Relaxed structures: Sr4Cu15AgAs8

A second Ag atom was put on Cu sites at different distances from the first, in Ag-doped SrCu4As2. All runs used one cell of 28 atoms, in which the atoms and the lattice relaxed.

Sr4Cu15AgAs8 (Cm), relaxed in r2SCAN:
{"group": "Cm", "cell": {"a": 15.239, "b": 7.908, "c": 10.83, "beta": 134.59}, "sites": [["Ag", "2a", 0.3603, 0, 0.5786], ["As", "2a", 0.2192, 0.5, 0.7213], ["As", "2a", 0.2214, 0, 0.7142], ["As", "2a", 0.2757, 0, 0.265], ["As", "2a", 0.2812, 0.5, 0.2838], ["As", "4b", 0.0082, 0.2418, 0.7892], ["As", "4b", 0.4987, 0.2487, 0.2188], ["Cu", "2a", 0.1194, 0, 0.4086], ["Cu", "2a", 0.1327, 0.5, 0.4182], ["Cu", "2a", 0.1358, 0.5, 0.8541], ["Cu", "2a", 0.1398, 0, 0.8514], ["Cu", "2a", 0.3663, 0.5, 0.5839], ["Cu", "2a", 0.3679, 0.5, 0.1547], ["Cu", "2a", 0.3718, 0, 0.155], ["Cu", "4b", 0.21, 0.2539, 0.3396], ["Cu", "4b", 0.2175, 0.2537, 0.085], ["Cu", "4b", 0.2849, 0.2485, 0.917], ["Cu", "4b", 0.286, 0.2602, 0.6553], ["Sr", "2a", 0.0004, 0.5, 0.9987], ["Sr", "2a", 0.4992, 0.5, 0.0014], ["Sr", "4b", 0.4993, 0.249, 0.5007]]}

Sr4Cu15AgAs8 (Cm), relaxed in PBEsol:
{"group": "Cm", "cell": {"a": 15.057, "b": 7.848, "c": 10.703, "beta": 134.56}, "sites": [["Ag", "2a", 0.1368, 0.5, 0.419], ["As", "2a", 0.2186, 0, 0.7154], ["As", "2a", 0.2246, 0.5, 0.7344], ["As", "2a", 0.2789, 0.5, 0.286], ["As", "2a", 0.2813, 0, 0.2796], ["As", "4b", 0.0017, 0.2511, 0.7818], ["As", "4b", 0.4921, 0.2583, 0.2104], ["Cu", "2a", 0.1284, 0.5, 0.8455], ["Cu", "2a", 0.1317, 0, 0.8452], ["Cu", "2a", 0.1328, 0, 0.4151], ["Cu", "2a", 0.361, 0.5, 0.149], ["Cu", "2a", 0.3651, 0, 0.1466], ["Cu", "2a", 0.3685, 0, 0.5833], ["Cu", "2a", 0.3793, 0.5, 0.5914], ["Cu", "4b", 0.2146, 0.241, 0.3453], ["Cu", "4b", 0.2157, 0.2514, 0.0845], ["Cu", "4b", 0.282, 0.246, 0.9138], ["Cu", "4b", 0.2894, 0.2475, 0.6598], ["Sr", "2a", 0.0013, 0, 0.9988], ["Sr", "2a", 0.4995, 0, 0.0007], ["Sr", "4b", 0.0006, 0.2507, 0.4994]]}

Sr4Cu15AgAs8 (Cm), relaxed in r2SCAN+D3(BJ):
{"group": "Cm", "cell": {"a": 15.099, "b": 7.858, "c": 10.733, "beta": 134.58}, "sites": [["Ag", "2a", 0.3614, 0, 0.5797], ["As", "2a", 0.2186, 0.5, 0.7207], ["As", "2a", 0.221, 0, 0.714], ["As", "2a", 0.2759, 0, 0.2655], ["As", "2a", 0.2816, 0.5, 0.2844], ["As", "4b", 0.0081, 0.2418, 0.7897], ["As", "4b", 0.4986, 0.2488, 0.2183], ["Cu", "2a", 0.1196, 0, 0.4083], ["Cu", "2a", 0.1322, 0.5, 0.4173], ["Cu", "2a", 0.1352, 0.5, 0.8537], ["Cu", "2a", 0.1391, 0, 0.8511], ["Cu", "2a", 0.367, 0.5, 0.5847], ["Cu", "2a", 0.3682, 0.5, 0.1546], ["Cu", "2a", 0.3719, 0, 0.1548], ["Cu", "4b", 0.2104, 0.2533, 0.3396], ["Cu", "4b", 0.2179, 0.2538, 0.0858], ["Cu", "4b", 0.2845, 0.2484, 0.916], ["Cu", "4b", 0.2857, 0.2598, 0.6553], ["Sr", "2a", 0.0005, 0.5, 0.9989], ["Sr", "2a", 0.499, 0.5, 0.0014], ["Sr", "4b", 0.4993, 0.2491, 0.5007]]}

Sr2Cu7AgAs4 (C2/m), close pair, relaxed in r2SCAN:
{"group": "C2/m", "cell": {"a": 15.203, "b": 7.96, "c": 10.87, "beta": 134.1}, "sites": [["Ag", "4i", 0.1229, 0.5, 0.5871], ["As", "4i", 0.0236, 0.5, 0.2694], ["As", "4i", 0.0324, 0, 0.2848], ["As", "8j", 0.2401, 0.2588, 0.2083], ["Cu", "4i", 0.1138, 0, 0.1478], ["Cu", "4i", 0.1148, 0.5, 0.1517], ["Cu", "4i", 0.1164, 0, 0.584], ["Cu", "8j", 0.0319, 0.2478, 0.9135], ["Cu", "8j", 0.0409, 0.2402, 0.6619], ["Sr", "4f", 0.25, 0.25, 0.5], ["Sr", "4i", 0.2479, 0, 0.0013]]}

Sr2Cu7AgAs4 (C2/m), close pair, relaxed in PBEsol:
{"group": "C2/m", "cell": {"a": 15.034, "b": 7.894, "c": 10.741, "beta": 134.11}, "sites": [["Ag", "4i", 0.1237, 0.5, 0.088], ["As", "4i", 0.0235, 0.5, 0.7697], ["As", "4i", 0.0327, 0, 0.7854], ["As", "8j", 0.2405, 0.2586, 0.7082], ["Cu", "4i", 0.1146, 0, 0.6481], ["Cu", "4i", 0.1148, 0.5, 0.6511], ["Cu", "4i", 0.1178, 0, 0.0852], ["Cu", "8j", 0.0315, 0.2474, 0.4124], ["Cu", "8j", 0.0398, 0.2416, 0.1606], ["Sr", "4e", 0.25, 0.25, 0], ["Sr", "4i", 0.2476, 0, 0.5008]]}

Sr2Cu7AgAs4 (C2/m), close pair, relaxed in r2SCAN+D3(BJ):
{"group": "C2/m", "cell": {"a": 15.069, "b": 7.908, "c": 10.773, "beta": 134.1}, "sites": [["Ag", "4i", 0.1234, 0.5, 0.5876], ["As", "4i", 0.0239, 0.5, 0.2697], ["As", "4i", 0.0329, 0, 0.2853], ["As", "8j", 0.2403, 0.2588, 0.208], ["Cu", "4i", 0.1143, 0, 0.1479], ["Cu", "4i", 0.115, 0.5, 0.1514], ["Cu", "4i", 0.1173, 0, 0.5849], ["Cu", "8j", 0.0315, 0.2476, 0.9125], ["Cu", "8j", 0.0404, 0.2408, 0.6615], ["Sr", "4f", 0.25, 0.25, 0.5], ["Sr", "4i", 0.2478, 0, 0.0011]]}

Sr2Cu7AgAs4 (Pm), middle pair, relaxed in r2SCAN:
{"group": "Pm", "cell": {"a": 7.616, "b": 3.978, "c": 7.8, "beta": 90.23}, "sites": [["Ag", "1b", 0.139, 0.5, 0.4205], ["As", "1a", 0.2348, 0, 0.202], ["As", "1a", 0.7793, 0, 0.7819], ["As", "1b", 0.2855, 0.5, 0.7309], ["As", "1b", 0.7237, 0.5, 0.2848], ["Cu", "1a", 0.082, 0, 0.6701], ["Cu", "1a", 0.3533, 0, 0.9121], ["Cu", "1a", 0.6521, 0, 0.082], ["Cu", "1a", 0.9094, 0, 0.3399], ["Cu", "1b", 0.4268, 0.5, 0.1429], ["Cu", "1b", 0.5878, 0.5, 0.8427], ["Cu", "1b", 0.8304, 0.5, 0.5902], ["Sr", "1a", 0.496, 0, 0.499], ["Sr", "1b", 0.9998, 0.5, 0.0011]]}

Sr2Cu7AgAs4 (Pm), middle pair, relaxed in PBEsol:
{"group": "Pm", "cell": {"a": 7.527, "b": 3.946, "c": 7.703, "beta": 90.22}, "sites": [["Ag", "1a", 0.1432, 0, 0.418], ["As", "1a", 0.2843, 0, 0.7303], ["As", "1a", 0.7231, 0, 0.2849], ["As", "1b", 0.2325, 0.5, 0.2017], ["As", "1b", 0.7784, 0.5, 0.7826], ["Cu", "1a", 0.4251, 0, 0.1438], ["Cu", "1a", 0.5879, 0, 0.8437], ["Cu", "1a", 0.8326, 0, 0.59], ["Cu", "1b", 0.0814, 0.5, 0.667], ["Cu", "1b", 0.3533, 0.5, 0.911], ["Cu", "1b", 0.6529, 0.5, 0.0843], ["Cu", "1b", 0.9103, 0.5, 0.3428], ["Sr", "1a", 0.9986, 0, 0.0006], ["Sr", "1b", 0.4963, 0.5, 0.4992]]}

Sr2Cu7AgAs4 (Pm), middle pair, relaxed in r2SCAN+D3(BJ):
{"group": "Pm", "cell": {"a": 7.547, "b": 3.952, "c": 7.73, "beta": 90.21}, "sites": [["Ag", "1a", 0.1408, 0, 0.4193], ["As", "1a", 0.2855, 0, 0.7304], ["As", "1a", 0.7228, 0, 0.285], ["As", "1b", 0.2332, 0.5, 0.2014], ["As", "1b", 0.7792, 0.5, 0.7825], ["Cu", "1a", 0.4255, 0, 0.1435], ["Cu", "1a", 0.5883, 0, 0.8433], ["Cu", "1a", 0.831, 0, 0.5902], ["Cu", "1b", 0.0822, 0.5, 0.669], ["Cu", "1b", 0.3536, 0.5, 0.9113], ["Cu", "1b", 0.6528, 0.5, 0.0836], ["Cu", "1b", 0.9097, 0.5, 0.3406], ["Sr", "1a", 0.9993, 0, 0.0008], ["Sr", "1b", 0.496, 0.5, 0.499]]}

Sr2Cu7AgAs4 (Cc), far pair, relaxed in r2SCAN:
{"group": "Cc", "cell": {"a": 7.976, "b": 15.198, "c": 8.758, "beta": 117.06}, "sites": [["Ag", "4a", 0.0883, 0.3059, 0.9182], ["As", "4a", 0.0161, 0.0161, 0.7801], ["As", "4a", 0.0177, 0.4904, 0.2891], ["As", "4a", 0.228, 0.235, 0.2254], ["As", "4a", 0.2361, 0.2605, 0.706], ["Cu", "4a", 0.0772, 0.1985, 0.4129], ["Cu", "4a", 0.1678, 0.4603, 0.0945], ["Cu", "4a", 0.1681, 0.0486, 0.5823], ["Cu", "4a", 0.2852, 0.0814, 0.3415], ["Cu", "4a", 0.307, 0.4159, 0.8405], ["Cu", "4a", 0.4527, 0.1599, 0.6578], ["Cu", "4a", 0.4573, 0.3347, 0.1537], ["Sr", "4a", 0.3738, 0.127, 0.0003], ["Sr", "4a", 0.3747, 0.3756, 0.4976]]}

Sr2Cu7AgAs4 (Cc), far pair, relaxed in PBEsol:
{"group": "Cc", "cell": {"a": 7.907, "b": 15.012, "c": 8.66, "beta": 117.06}, "sites": [["Ag", "4a", 0.1634, 0.1962, 0.5845], ["As", "4a", 0.0143, 0.2394, 0.7948], ["As", "4a", 0.0225, 0.2647, 0.2754], ["As", "4a", 0.2316, 0.0096, 0.2106], ["As", "4a", 0.2331, 0.4842, 0.7186], ["Cu", "4a", 0.0808, 0.0413, 0.4056], ["Cu", "4a", 0.0809, 0.4519, 0.9157], ["Cu", "4a", 0.1742, 0.3011, 0.0884], ["Cu", "4a", 0.2949, 0.3344, 0.8467], ["Cu", "4a", 0.2967, 0.1602, 0.343], ["Cu", "4a", 0.4439, 0.4163, 0.1581], ["Cu", "4a", 0.4626, 0.0814, 0.6567], ["Sr", "4a", 0.3752, 0.3759, 0.5019], ["Sr", "4a", 0.3759, 0.1266, 0]]}

Sr2Cu7AgAs4 (Cc), far pair, relaxed in r2SCAN+D3(BJ):
{"group": "Cc", "cell": {"a": 7.923, "b": 15.063, "c": 8.684, "beta": 117.11}, "sites": [["Ag", "4a", 0.0876, 0.3052, 0.9169], ["As", "4a", 0.0164, 0.0163, 0.7807], ["As", "4a", 0.0179, 0.4901, 0.2891], ["As", "4a", 0.2277, 0.2349, 0.2247], ["As", "4a", 0.2359, 0.2608, 0.7055], ["Cu", "4a", 0.0765, 0.1988, 0.4121], ["Cu", "4a", 0.1682, 0.4598, 0.0946], ["Cu", "4a", 0.1687, 0.0483, 0.5834], ["Cu", "4a", 0.286, 0.0811, 0.3422], ["Cu", "4a", 0.3069, 0.4163, 0.8412], ["Cu", "4a", 0.453, 0.1603, 0.6577], ["Cu", "4a", 0.4565, 0.3342, 0.154], ["Sr", "4a", 0.3738, 0.1269, 0.0001], ["Sr", "4a", 0.3748, 0.3757, 0.4978]]}
